Relaxed structures from a DFT study of P on Hf's site in HfS2 (P-3m1)

They can include metastable forms and reference structures, such as a clean host or a free molecule. Learned potentials proposed many of the starting structures, and made any amorphous part.

A periodic cell (Hf17PS36, charge +1), relaxed in r2SCAN+rVV10:
54
Lattice="10.8913 0 0 5.4457 9.4321 0 0 0 11.7602" pbc="T T T"
P 0.006 0.003 0.003
Hf 5.45 3.145 0.024
Hf 9.075 3.15 0.003
Hf 3.627 6.276 0.002
Hf 12.681 9.431 0.012
S 10.897 1.875 1.332
S 7.074 8.497 1.322
S 14.717 8.496 1.322
S 3.636 2.092 1.42
S 7.272 2.093 1.427
S 5.452 5.242 1.419
S 9.072 5.243 1.441
S 12.708 5.239 1.44
S 10.886 8.385 1.451
S 1.818 1.047 4.446
S 9.076 1.046 4.444
S 10.895 4.182 4.433
S 5.447 7.337 4.442
S 9.069 7.342 4.434
S 12.718 7.341 4.427
S 5.447 1.056 4.453
S 3.637 4.189 4.455
S 7.254 4.188 4.456
Hf 0.001 -0.001 5.88
Hf 3.63 0.001 5.883
Hf 1.816 3.14 5.882
Hf 5.446 3.142 5.902
Hf 9.08 3.14 5.879
Hf 3.634 6.292 5.878
Hf 7.258 6.291 5.88
Hf 10.895 6.292 5.857
Hf 12.71 9.43 5.878
S 3.623 2.091 7.332
S 7.269 2.089 7.326
S 10.893 2.095 7.316
S 5.445 5.25 7.329
S 9.085 5.244 7.303
S 12.703 5.244 7.305
S 7.263 8.385 7.316
S 10.893 8.376 7.307
S 14.521 8.384 7.315
S 5.456 1.048 10.309
S 3.636 4.192 10.317
S 7.274 4.191 10.322
S 10.9 4.193 10.341
S 9.075 7.345 10.33
S 12.71 7.339 10.343
S 1.628 0.937 10.436
S 9.273 0.937 10.441
S 5.45 7.556 10.429
Hf 3.662 0.002 11.748
Hf 10.89 6.288 11.738
Hf 1.831 3.153 11.756
Hf 7.274 6.287 11.755

A periodic cell (Hf17PS36, charge -1), relaxed in r2SCAN+rVV10:
54
Lattice="10.8913 0 0 5.4457 9.4321 0 0 0 11.7602" pbc="T T T"
P 0.005 0.009 0.01
Hf 3.63 0.007 0.003
Hf 1.821 3.127 -0.001
Hf 10.885 6.281 0.042
S 14.61 8.441 1.342
S 10.913 2 1.361
S 3.666 2.113 1.433
S 7.253 2.097 1.427
S 5.444 5.232 1.422
S 9.054 5.225 1.429
S 12.714 5.238 1.449
S 7.194 8.452 1.356
S 10.9 8.386 1.454
S 1.815 1.049 4.448
S 9.078 1.049 4.445
S 10.893 4.186 4.442
S 5.447 7.338 4.446
S 9.072 7.339 4.445
S 12.714 7.339 4.443
S 5.448 1.053 4.453
S 3.634 4.19 4.453
S 7.259 4.189 4.452
Hf 0 0.001 5.881
Hf 3.629 0.002 5.881
Hf 7.265 0.001 5.88
Hf 1.814 3.142 5.882
Hf 5.446 3.145 5.891
Hf 9.078 3.142 5.881
Hf 3.634 6.289 5.88
Hf 7.259 6.287 5.88
Hf 10.893 6.287 5.87
S 3.626 2.094 7.319
S 7.265 2.094 7.318
S 10.891 2.095 7.316
S 5.446 5.244 7.32
S 9.08 5.242 7.308
S 12.705 5.241 7.308
S 7.261 8.383 7.313
S 10.893 8.38 7.307
S 14.522 8.382 7.313
S 5.451 1.046 10.306
S 3.633 4.195 10.311
S 7.287 4.205 10.327
S 10.9 4.202 10.335
S 9.093 7.336 10.334
S 12.676 7.322 10.327
S 1.742 0.996 10.422
S 9.15 0.984 10.401
S 5.433 7.421 10.394
Hf 5.463 3.149 11.721
Hf 9.104 3.096 11.757
Hf 7.238 6.337 11.754
Hf 14.53 6.311 11.756
Hf 12.723 9.425 11.756

A periodic cell (Hf17PS36, atomic moments summing to 0.6 μB), relaxed in r2SCAN+rVV10:
54
Lattice="10.8913 0 0 5.4457 9.4321 0 0 0 11.7602" pbc="T T T"
P 0.003 0.002 0.001
Hf 9.086 3.123 -0.001
Hf 10.888 6.28 0.007
Hf 14.519 6.297 0.003
Hf 12.709 9.427 0.005
S 10.904 1.934 1.337
S 7.127 8.476 1.334
S 14.669 8.47 1.331
S 3.654 2.105 1.422
S 7.258 2.094 1.427
S 5.446 5.242 1.421
S 9.064 5.23 1.437
S 12.711 5.235 1.446
S 10.893 8.386 1.444
S 1.817 1.047 4.447
S 9.078 1.046 4.446
S 10.895 4.186 4.441
S 5.447 7.338 4.444
S 9.072 7.341 4.441
S 12.716 7.34 4.437
S 5.448 1.053 4.454
S 3.636 4.19 4.455
S 7.258 4.19 4.457
Hf 0.001 -0.001 5.881
Hf 3.629 0.001 5.883
Hf 7.266 -0.001 5.88
Hf 1.816 3.139 5.883
Hf 5.446 3.143 5.895
Hf 9.08 3.138 5.881
Hf 3.635 6.293 5.88
Hf 7.258 6.293 5.881
Hf 10.895 6.291 5.867
S 3.626 2.092 7.326
S 7.267 2.091 7.322
S 10.894 2.094 7.317
S 5.446 5.246 7.323
S 9.082 5.242 7.304
S 12.706 5.241 7.306
S 7.262 8.386 7.316
S 10.893 8.38 7.309
S 14.523 8.384 7.315
S 5.455 1.046 10.315
S 3.635 4.2 10.313
S 7.282 4.203 10.32
S 10.897 4.192 10.336
S 9.088 7.338 10.331
S 12.69 7.329 10.334
S 1.675 0.963 10.43
S 9.218 0.957 10.423
S 5.441 7.498 10.42
Hf 3.638 0.005 11.753
Hf 1.825 3.139 11.754
Hf 5.458 3.153 11.751
Hf 7.258 6.31 11.757

A periodic cell (Hf17PS36, charge +1), relaxed in r2SCAN+rVV10:
54
Lattice="10.8913 0 0 5.4457 9.4321 0 0 0 11.7602" pbc="T T T"
Hf 5.441 3.122 0.016
Hf 14.497 6.352 0.151
Hf 12.765 9.354 0.155
S 10.961 1.809 1.229
S 7.062 8.559 1.226
S 3.635 2.075 1.398
S 7.292 2.101 1.442
S 5.484 5.234 1.436
S 9.059 5.212 1.428
S 12.641 5.16 1.46
S 10.805 8.337 1.458
S 14.366 8.275 1.597
S 1.808 1.04 4.449
S 9.061 1.04 4.446
S 10.879 4.175 4.443
S 5.435 7.323 4.448
S 9.059 7.328 4.444
S 5.438 1.048 4.457
S 3.627 4.179 4.459
S 7.241 4.177 4.455
S 12.692 7.324 4.458
Hf 5.437 3.136 5.904
Hf 9.062 3.132 5.882
Hf 12.696 3.134 5.885
Hf 7.247 6.276 5.884
Hf 10.878 6.276 5.885
Hf 14.511 6.282 5.889
Hf 9.067 9.424 5.883
Hf 12.697 9.421 5.889
Hf 16.323 9.423 5.875
S 3.614 2.083 7.335
S 7.257 2.082 7.333
S 10.875 2.086 7.314
S 5.434 5.239 7.335
S 9.064 5.228 7.318
S 12.692 5.229 7.321
S 7.249 8.371 7.312
S 10.878 8.37 7.32
S 14.513 8.376 7.321
S 1.743 0.988 10.236
S 5.507 1.026 10.34
S 3.661 4.223 10.341
S 7.285 4.184 10.304
S 10.888 4.168 10.31
S 9.075 7.313 10.307
S 12.726 7.33 10.374
S 9.291 0.874 10.475
S 5.419 7.58 10.472
P 0.293 0.151 11.498
Hf 9.06 3.137 11.746
Hf 1.867 3.21 11.723
Hf 7.266 6.253 11.745
Hf 10.886 6.263 11.707
Hf 9.178 9.418 11.716

A periodic cell (Hf35PS72, charge +1), relaxed in r2SCAN+rVV10:
108
Lattice="10.8913 -6.2881 -5.8801 0 12.5762 -5.8801 10.8913 6.2881 5.8801" pbc="T T T"
S 10.893 -2.1 -7.312
S 9.078 1.039 -7.308
S 12.709 1.04 -7.308
S 7.266 4.194 -7.31
S 10.894 4.191 -7.308
S 14.521 4.194 -7.309
S 5.44 7.341 -7.308
S 9.077 7.338 -7.308
S 12.71 7.338 -7.308
S 16.347 7.341 -7.308
S 3.629 10.482 -7.312
S 7.255 10.485 -7.308
S 10.894 10.477 -7.309
S 14.532 10.485 -7.307
S 18.157 10.482 -7.31
Hf 9.069 -3.129 -5.881
Hf 7.26 0.005 -5.88
Hf 10.893 -0.006 -5.886
Hf 5.448 3.144 -5.88
Hf 9.084 3.145 -5.875
Hf 12.703 3.145 -5.875
Hf 3.635 6.284 -5.88
Hf 7.266 6.293 -5.875
Hf 10.893 6.288 -5.874
Hf 14.521 6.293 -5.875
Hf 1.826 9.419 -5.88
Hf 5.443 9.435 -5.886
Hf 9.076 9.428 -5.875
Hf 12.711 9.427 -5.874
Hf 16.344 9.435 -5.885
S 10.894 -4.422 -4.562
S 1.619 11.644 -4.56
S 20.168 11.644 -4.559
S 9.093 -1.083 -4.437
S 12.694 -1.083 -4.437
S 7.264 2.085 -4.445
S 10.894 2.086 -4.445
S 14.524 2.085 -4.445
S 5.438 5.247 -4.446
S 9.075 5.239 -4.442
S 12.711 5.239 -4.442
S 16.349 5.246 -4.445
S 3.61 8.415 -4.436
S 7.254 8.39 -4.444
S 10.893 8.388 -4.442
S 14.533 8.389 -4.444
S 18.176 8.414 -4.435
S 5.411 11.533 -4.437
S 9.068 11.534 -4.445
S 12.719 11.534 -4.445
S 16.375 11.533 -4.435
S 5.411 1.044 -1.445
S 9.068 1.043 -1.435
S 12.719 1.043 -1.434
S 16.376 1.044 -1.443
S 3.61 4.163 -1.445
S 7.254 4.188 -1.436
S 10.894 4.189 -1.438
S 14.533 4.187 -1.436
S 18.177 4.162 -1.444
S 5.438 7.331 -1.434
S 9.076 7.338 -1.438
S 12.711 7.338 -1.438
S 16.349 7.33 -1.434
S 7.263 10.492 -1.434
S 10.893 10.491 -1.435
S 14.523 10.492 -1.434
S 9.093 13.66 -1.443
S 12.694 13.66 -1.443
S 1.619 0.933 -1.32
S 20.167 0.933 -1.319
S 10.893 16.999 -1.318
P 0.002 0.001 0.001
Hf 3.65 0 -0.001
Hf 7.269 0 0
Hf 10.893 0 0
Hf 14.518 0 0.001
Hf 18.136 0 0.002
Hf 5.443 3.142 0.005
Hf 9.076 3.15 -0.005
Hf 12.711 3.15 -0.005
Hf 16.344 3.142 0.006
Hf 1.826 3.159 -0.002
Hf 3.635 6.293 0
Hf 7.266 6.284 -0.005
Hf 10.893 6.288 -0.006
Hf 14.52 6.284 -0.005
Hf 5.448 9.433 0
Hf 9.084 9.432 -0.005
Hf 12.703 9.432 -0.005
Hf 7.26 12.572 0
Hf 10.894 12.582 0.006
Hf 9.069 15.706 0.002
S 3.628 2.094 1.429
S 7.255 2.092 1.428
S 10.893 2.1 1.43
S 14.531 2.092 1.428
S 18.158 2.095 1.431
S 5.44 5.236 1.428
S 9.077 5.239 1.428
S 12.71 5.24 1.428
S 16.347 5.236 1.428
S 7.266 8.383 1.43
S 10.893 8.386 1.428
S 14.521 8.383 1.43
S 9.079 11.537 1.428
S 12.709 11.537 1.428
S 10.894 14.677 1.431

A periodic cell (Hf35PS72, charge -1), relaxed in r2SCAN+rVV10:
108
Lattice="10.8913 -6.2881 -5.8801 0 12.5762 -5.8801 10.8913 6.2881 5.8801" pbc="T T T"
S 10.894 -2.086 -7.321
S 9.081 1.044 -7.312
S 12.708 1.044 -7.311
S 7.265 4.193 -7.315
S 10.895 4.19 -7.316
S 14.524 4.193 -7.315
S 5.447 7.341 -7.31
S 9.078 7.337 -7.315
S 12.71 7.336 -7.314
S 16.341 7.341 -7.31
S 3.642 10.475 -7.319
S 7.259 10.48 -7.31
S 10.895 10.478 -7.315
S 14.528 10.479 -7.31
S 18.147 10.476 -7.319
P 10.895 -6.28 -5.873
Hf 7.274 -0.018 -5.881
Hf 10.894 -0.018 -5.87
Hf 5.449 3.145 -5.881
Hf 9.08 3.139 -5.882
Hf 12.708 3.138 -5.883
Hf 3.623 6.308 -5.879
Hf 7.26 6.292 -5.881
Hf 10.893 6.287 -5.885
Hf 14.528 6.292 -5.881
Hf 5.432 9.441 -5.868
Hf 9.073 9.434 -5.881
Hf 12.715 9.433 -5.881
Hf 16.357 9.442 -5.868
S 10.893 -4.272 -4.515
S 7.265 2.094 -4.452
S 14.524 2.094 -4.453
S 5.448 5.242 -4.451
S 9.079 5.239 -4.451
S 12.709 5.239 -4.451
S 16.341 5.242 -4.451
S 10.894 8.383 -4.451
S 9.076 11.53 -4.453
S 12.712 11.529 -4.452
S 1.749 11.566 -4.512
S 20.039 11.568 -4.512
S 9.081 -1.052 -4.443
S 12.707 -1.053 -4.445
S 10.894 2.097 -4.448
S 3.631 8.388 -4.441
S 7.265 8.384 -4.446
S 14.524 8.384 -4.446
S 18.159 8.39 -4.442
S 5.443 11.53 -4.443
S 16.347 11.53 -4.442
S 1.754 1.013 -1.375
S 5.444 1.048 -1.441
S 9.077 1.048 -1.43
S 12.713 1.047 -1.429
S 16.344 1.048 -1.44
S 20.035 1.015 -1.375
S 3.633 4.189 -1.442
S 7.265 4.193 -1.435
S 10.895 4.193 -1.432
S 14.523 4.193 -1.436
S 18.154 4.191 -1.443
S 5.448 7.335 -1.43
S 9.08 7.337 -1.431
S 12.71 7.337 -1.432
S 16.341 7.335 -1.43
S 7.265 10.483 -1.429
S 10.894 10.478 -1.435
S 14.524 10.483 -1.429
S 9.081 13.626 -1.44
S 12.709 13.624 -1.44
S 10.896 16.837 -1.376
Hf 3.589 0.001 -0.003
Hf 7.242 0.001 -0.001
Hf 10.895 0 -0.001
Hf 14.547 -0.001 -0.001
Hf 18.2 0.002 -0.003
Hf 1.799 3.107 -0.008
Hf 5.434 3.134 -0.013
Hf 9.075 3.143 -0.001
Hf 12.715 3.143 -0.001
Hf 16.355 3.135 -0.014
Hf 19.988 3.109 -0.007
Hf 3.624 6.27 -0.001
Hf 7.261 6.285 -0.001
Hf 10.895 6.29 0.003
Hf 14.528 6.285 -0.001
Hf 5.449 9.433 -0.001
Hf 9.081 9.438 0
Hf 12.709 9.438 0
Hf 7.274 12.597 0.001
Hf 10.895 12.594 -0.012
Hf 9.104 15.758 -0.005
Hf 12.687 15.756 -0.005
S 3.64 2.102 1.435
S 7.261 2.098 1.429
S 10.895 2.098 1.433
S 14.529 2.097 1.428
S 18.148 2.102 1.435
S 5.449 5.236 1.428
S 9.079 5.24 1.432
S 12.71 5.24 1.433
S 16.341 5.236 1.428
S 7.265 8.383 1.433
S 10.894 8.386 1.434
S 14.524 8.383 1.433
S 9.081 11.532 1.429
S 12.707 11.532 1.43
S 10.895 14.663 1.436

A periodic cell (Hf35PS72, charge +1), relaxed in r2SCAN+rVV10:
108
Lattice="10.8913 -6.2881 -5.8801 0 12.5762 -5.8801 10.8913 6.2881 5.8801" pbc="T T T"
S 10.909 -2.096 -7.314
S 9.074 1.036 -7.31
S 12.723 1.047 -7.312
S 7.253 4.183 -7.293
S 10.894 4.184 -7.307
S 14.523 4.191 -7.317
S 5.44 7.333 -7.31
S 9.076 7.335 -7.306
S 12.703 7.327 -7.316
S 16.332 7.343 -7.321
S 3.642 10.487 -7.313
S 7.272 10.485 -7.312
S 10.894 10.471 -7.317
S 14.53 10.463 -7.322
S 18.174 10.486 -7.246
Hf 12.741 -3.075 -5.872
Hf 10.897 0.016 -5.906
Hf 5.44 3.135 -5.867
Hf 9.082 3.144 -5.874
Hf 12.711 3.151 -5.872
Hf 7.269 6.286 -5.874
Hf 10.898 6.286 -5.875
Hf 14.523 6.29 -5.879
Hf 5.465 9.421 -5.905
Hf 9.087 9.424 -5.871
Hf 12.711 9.423 -5.879
Hf 16.329 9.423 -5.866
Hf 3.715 12.562 -5.87
Hf 19.927 9.497 -5.706
Hf 18.2 12.501 -5.713
S 10.944 -4.476 -4.644
S 1.608 11.707 -4.642
S 16.342 5.238 -4.457
S 12.713 11.524 -4.46
S 9.113 -1.092 -4.447
S 12.705 -1.07 -4.44
S 7.265 2.072 -4.441
S 10.898 2.084 -4.446
S 14.531 2.082 -4.447
S 5.432 5.247 -4.441
S 9.075 5.233 -4.441
S 12.71 5.238 -4.44
S 18.106 8.339 -4.406
S 3.617 8.43 -4.443
S 7.258 8.387 -4.445
S 10.895 8.378 -4.439
S 14.512 8.373 -4.436
S 5.434 11.527 -4.437
S 9.074 11.535 -4.446
S 16.285 11.505 -4.41
S 19.864 11.465 -4.292
S 1.752 1.004 -1.493
S 18.183 4.146 -1.452
S 12.687 13.671 -1.45
S 9.073 1.046 -1.437
S 12.71 1.041 -1.449
S 16.414 1.008 -1.403
S 5.426 1.051 -1.448
S 3.629 4.165 -1.446
S 7.266 4.19 -1.431
S 10.897 4.191 -1.445
S 14.542 4.179 -1.441
S 5.449 7.327 -1.436
S 9.082 7.336 -1.443
S 12.72 7.34 -1.438
S 16.348 7.324 -1.43
S 7.263 10.479 -1.448
S 10.894 10.498 -1.439
S 14.52 10.489 -1.429
S 9.088 13.701 -1.4
S 20.2 0.897 -1.289
S 10.877 17.039 -1.278
P 0.272 0.153 -0.261
Hf 7.301 0.004 -0.005
Hf 10.919 -0.003 -0.003
Hf 14.55 -0.009 -0.032
Hf 5.463 3.146 0.013
Hf 9.09 3.15 0
Hf 12.714 3.138 -0.019
Hf 16.341 3.094 -0.005
Hf 19.953 3.172 -0.019
Hf 3.661 6.312 -0.005
Hf 7.279 6.289 0.002
Hf 10.902 6.289 -0.015
Hf 14.524 6.268 -0.004
Hf 18.141 6.286 0.006
Hf 5.462 9.449 -0.002
Hf 9.08 9.435 -0.015
Hf 12.694 9.435 -0.003
Hf 7.271 12.595 -0.029
Hf 10.862 12.596 0.001
Hf 14.519 12.562 0.006
Hf 12.73 15.686 -0.013
S 3.629 2.089 1.413
S 7.27 2.087 1.433
S 10.905 2.096 1.43
S 14.527 2.081 1.421
S 18.191 2.12 1.449
S 5.448 5.239 1.432
S 9.09 5.24 1.43
S 12.711 5.227 1.424
S 16.349 5.218 1.422
S 7.272 8.387 1.431
S 10.889 8.384 1.425
S 14.512 8.372 1.436
S 9.072 11.534 1.423
S 12.704 11.539 1.425
S 10.938 14.684 1.454

A periodic cell (Hf17PS36, charge +1), relaxed in HSE06:
54
Lattice="10.8913 0 0 5.4457 9.4321 0 0 0 11.7602" pbc="T T T"
P 0.004 0.001 0.001
Hf 5.454 3.149 0.02
Hf 9.082 3.148 0.003
Hf 3.628 6.274 0.003
Hf 12.685 9.429 0.008
S 10.899 1.847 1.317
S 7.052 8.51 1.308
S 14.737 8.506 1.306
S 3.635 2.098 1.421
S 7.27 2.094 1.425
S 5.448 5.242 1.427
S 9.07 5.241 1.439
S 12.713 5.239 1.446
S 10.889 8.383 1.45
S 1.819 1.05 4.445
S 9.077 1.051 4.443
S 7.256 4.188 4.449
S 10.893 4.182 4.429
S 5.449 7.335 4.444
S 9.071 7.34 4.432
S 12.715 7.34 4.431
S 5.446 1.057 4.451
S 3.638 4.187 4.45
Hf 0.001 0.001 5.88
Hf 3.63 -0.001 5.881
Hf 7.265 0.001 5.879
Hf 1.815 3.144 5.881
Hf 5.448 3.145 5.899
Hf 9.079 3.145 5.879
Hf 3.633 6.288 5.879
Hf 7.263 6.287 5.88
Hf 10.892 6.286 5.86
S 3.625 2.092 7.329
S 7.27 2.093 7.328
S 10.891 2.098 7.317
S 5.448 5.25 7.33
S 9.085 5.243 7.311
S 12.702 5.245 7.31
S 7.263 8.382 7.316
S 10.894 8.374 7.308
S 14.522 8.382 7.316
S 5.454 1.05 10.31
S 3.633 4.192 10.314
S 7.276 4.193 10.321
S 10.898 4.192 10.333
S 9.077 7.34 10.334
S 12.711 7.336 10.34
S 5.447 7.585 10.444
S 1.608 0.927 10.452
S 9.293 0.923 10.453
Hf 10.893 6.284 11.741
Hf 3.658 0.004 11.752
Hf 1.826 3.158 11.756
Hf 7.264 6.286 11.757

A periodic cell (Hf17PS36, charge -1), relaxed in HSE06:
54
Lattice="10.8913 0 0 5.4457 9.4321 0 0 0 11.7602" pbc="T T T"
P 0.005 0.009 0.009
Hf 3.635 0.01 0.003
Hf 1.827 3.13 0.001
Hf 10.881 6.276 0.047
S 14.607 8.44 1.328
S 7.197 8.46 1.347
S 10.919 2 1.351
S 3.673 2.117 1.43
S 7.252 2.095 1.424
S 5.444 5.235 1.419
S 9.049 5.22 1.424
S 12.71 5.239 1.453
S 10.897 8.376 1.459
S 9.078 1.049 4.448
S 10.892 4.185 4.444
S 5.447 7.339 4.449
S 9.072 7.338 4.447
S 12.713 7.339 4.446
S 1.815 1.049 4.451
S 5.447 1.054 4.457
S 3.634 4.189 4.456
S 7.26 4.189 4.455
Hf 3.63 0.001 5.881
Hf 7.266 0.001 5.88
Hf 10.891 0.001 5.88
Hf 1.814 3.142 5.882
Hf 5.447 3.146 5.892
Hf 9.079 3.142 5.88
Hf 3.635 6.289 5.88
Hf 7.259 6.287 5.88
Hf 10.893 6.286 5.869
S 3.628 2.095 7.316
S 7.266 2.094 7.315
S 10.892 2.095 7.313
S 5.446 5.245 7.318
S 9.08 5.241 7.304
S 12.706 5.242 7.304
S 7.26 8.383 7.309
S 10.894 8.379 7.303
S 14.523 8.383 7.31
S 5.451 1.056 10.301
S 3.638 4.193 10.308
S 7.296 4.211 10.332
S 10.9 4.199 10.34
S 9.096 7.337 10.337
S 12.671 7.317 10.33
S 1.742 0.997 10.434
S 9.145 0.977 10.411
S 5.426 7.421 10.405
Hf 5.468 3.155 11.716
Hf 9.105 3.09 11.757
Hf 7.237 6.344 11.755
Hf 14.523 6.308 11.755
Hf 12.713 9.422 11.756

A periodic cell (Hf17PS36, net moment 1 μB), relaxed in HSE06:
54
Lattice="10.8913 0 0 5.4457 9.4321 0 0 0 11.7602" pbc="T T T"
P 0.004 0.002 0.001
Hf 9.09 3.12 -0.001
Hf 10.886 6.282 0.014
Hf 14.517 6.292 0.003
Hf 12.703 9.426 0.004
S 10.909 1.923 1.324
S 7.121 8.486 1.321
S 14.675 8.474 1.313
S 3.655 2.106 1.419
S 7.259 2.095 1.422
S 5.447 5.239 1.418
S 9.06 5.228 1.431
S 12.708 5.238 1.446
S 10.893 8.381 1.45
S 1.817 1.047 4.449
S 9.079 1.045 4.447
S 10.894 4.185 4.444
S 5.447 7.339 4.446
S 9.072 7.341 4.444
S 12.716 7.34 4.44
S 5.448 1.053 4.457
S 3.636 4.19 4.459
S 7.258 4.19 4.46
Hf 0.002 -0.001 5.88
Hf 3.629 0.001 5.882
Hf 7.267 -0.001 5.879
Hf 1.816 3.138 5.882
Hf 5.446 3.143 5.896
Hf 9.081 3.137 5.88
Hf 3.635 6.293 5.879
Hf 7.258 6.294 5.88
Hf 10.895 6.291 5.864
S 3.627 2.092 7.322
S 7.267 2.091 7.318
S 10.894 2.093 7.313
S 5.446 5.247 7.319
S 9.082 5.242 7.3
S 12.706 5.242 7.302
S 7.262 8.386 7.313
S 10.894 8.38 7.304
S 14.524 8.385 7.312
S 5.453 1.051 10.31
S 3.637 4.196 10.314
S 7.285 4.205 10.328
S 10.897 4.195 10.34
S 9.087 7.337 10.337
S 12.689 7.327 10.338
S 9.223 0.947 10.438
S 1.67 0.96 10.447
S 5.436 7.509 10.435
Hf 5.46 3.152 11.746
Hf 3.643 0.005 11.756
Hf 1.827 3.143 11.756
Hf 7.254 6.314 11.759

A periodic cell (Hf17PS36, charge +1), relaxed in DD-RSH-CAM:
54
Lattice="10.8913 0 0 5.4457 9.4321 0 0 0 11.7602" pbc="T T T"
P 0.005 0.002 0.001
Hf 5.454 3.148 0.021
Hf 9.082 3.148 0.003
Hf 3.629 6.274 0.003
Hf 12.685 9.43 0.009
S 10.899 1.843 1.317
S 7.049 8.513 1.308
S 14.741 8.509 1.306
S 3.635 2.097 1.423
S 7.271 2.094 1.429
S 5.449 5.242 1.43
S 9.07 5.241 1.442
S 12.712 5.239 1.448
S 10.889 8.383 1.453
S 1.818 1.05 4.442
S 5.446 1.057 4.449
S 9.077 1.05 4.44
S 3.638 4.187 4.448
S 7.255 4.188 4.446
S 10.893 4.182 4.426
S 5.449 7.335 4.441
S 9.071 7.34 4.429
S 12.715 7.34 4.428
Hf 0.001 0.001 5.88
Hf 7.265 0.001 5.879
Hf 1.814 3.144 5.881
Hf 5.448 3.146 5.9
Hf 9.079 3.145 5.879
Hf 3.634 6.289 5.879
Hf 7.262 6.287 5.88
Hf 10.892 6.286 5.86
Hf 9.076 9.431 5.881
S 3.625 2.092 7.332
S 7.27 2.092 7.33
S 10.892 2.098 7.32
S 9.085 5.244 7.314
S 12.702 5.245 7.312
S 5.447 5.25 7.333
S 7.263 8.382 7.319
S 10.894 8.374 7.311
S 14.522 8.383 7.318
S 5.454 1.051 10.307
S 3.633 4.192 10.312
S 7.276 4.193 10.319
S 10.898 4.192 10.33
S 9.075 7.34 10.331
S 12.711 7.336 10.338
S 5.447 7.589 10.443
S 1.604 0.924 10.452
S 9.296 0.921 10.454
Hf 10.891 6.285 11.741
Hf 3.658 0.004 11.751
Hf 1.825 3.157 11.756
Hf 7.263 6.287 11.756

A periodic cell (Hf17PS36, charge -1), relaxed in DD-RSH-CAM:
54
Lattice="10.8913 0 0 5.4457 9.4321 0 0 0 11.7602" pbc="T T T"
P 0.005 0.009 0.009
Hf 3.637 0.011 0.004
Hf 1.829 3.13 0.001
Hf 10.881 6.276 0.049
S 14.61 8.442 1.327
S 7.194 8.463 1.348
S 10.92 1.996 1.352
S 3.674 2.118 1.433
S 7.252 2.096 1.426
S 5.444 5.235 1.421
S 9.048 5.219 1.427
S 12.709 5.239 1.458
S 10.896 8.375 1.465
S 1.815 1.048 4.447
S 9.078 1.048 4.445
S 10.892 4.185 4.441
S 5.447 7.338 4.445
S 9.072 7.338 4.443
S 12.713 7.339 4.441
S 5.447 1.054 4.453
S 3.634 4.189 4.453
S 7.259 4.189 4.452
Hf 0 0.001 5.88
Hf 3.63 0.001 5.881
Hf 7.265 0.001 5.88
Hf 1.815 3.142 5.882
Hf 5.447 3.146 5.892
Hf 9.078 3.141 5.88
Hf 3.635 6.289 5.879
Hf 7.259 6.288 5.88
Hf 10.893 6.286 5.868
S 3.628 2.095 7.32
S 7.265 2.094 7.319
S 10.892 2.095 7.316
S 5.446 5.245 7.321
S 9.081 5.241 7.307
S 12.706 5.242 7.308
S 7.261 8.383 7.313
S 10.893 8.38 7.307
S 14.523 8.383 7.314
S 5.45 1.058 10.295
S 3.639 4.192 10.302
S 7.297 4.212 10.329
S 10.901 4.199 10.338
S 9.097 7.337 10.335
S 12.671 7.316 10.327
S 1.739 0.995 10.434
S 9.148 0.974 10.411
S 5.425 7.425 10.404
Hf 5.468 3.155 11.714
Hf 9.105 3.089 11.757
Hf 7.237 6.345 11.755
Hf 14.522 6.306 11.754
Hf 12.71 9.422 11.756

A periodic cell (Hf17PS36, net moment 1 μB), relaxed in DD-RSH-CAM:
54
Lattice="10.8913 0 0 5.4457 9.4321 0 0 0 11.7602" pbc="T T T"
P 0.004 0.002 0.001
Hf 9.092 3.118 -0.001
Hf 10.887 6.282 0.015
Hf 14.517 6.291 0.003
Hf 12.7 9.426 0.004
S 10.91 1.918 1.325
S 7.118 8.49 1.321
S 14.678 8.476 1.312
S 3.654 2.106 1.423
S 7.259 2.095 1.425
S 5.447 5.238 1.422
S 9.06 5.228 1.432
S 12.707 5.238 1.451
S 10.892 8.38 1.456
S 1.817 1.047 4.446
S 9.079 1.046 4.444
S 10.894 4.185 4.44
S 5.447 7.339 4.443
S 9.072 7.341 4.44
S 12.715 7.34 4.436
S 5.447 1.053 4.454
S 3.636 4.19 4.455
S 7.258 4.19 4.456
Hf 0.002 -0.001 5.88
Hf 3.629 0.001 5.882
Hf 7.266 0 5.879
Hf 1.816 3.139 5.882
Hf 5.446 3.143 5.896
Hf 9.08 3.138 5.88
Hf 3.635 6.293 5.879
Hf 7.259 6.293 5.88
Hf 10.895 6.29 5.864
S 3.627 2.092 7.325
S 7.267 2.091 7.322
S 10.894 2.094 7.316
S 5.447 5.247 7.322
S 9.083 5.242 7.304
S 12.705 5.243 7.305
S 7.262 8.386 7.316
S 10.894 8.38 7.307
S 14.524 8.385 7.315
S 5.453 1.053 10.304
S 3.638 4.195 10.309
S 7.285 4.205 10.326
S 10.897 4.196 10.337
S 9.087 7.337 10.334
S 12.69 7.327 10.335
S 9.226 0.943 10.438
S 1.667 0.957 10.448
S 5.434 7.514 10.434
Hf 5.459 3.151 11.745
Hf 3.645 0.005 11.755
Hf 1.827 3.144 11.755
Hf 7.252 6.316 11.759
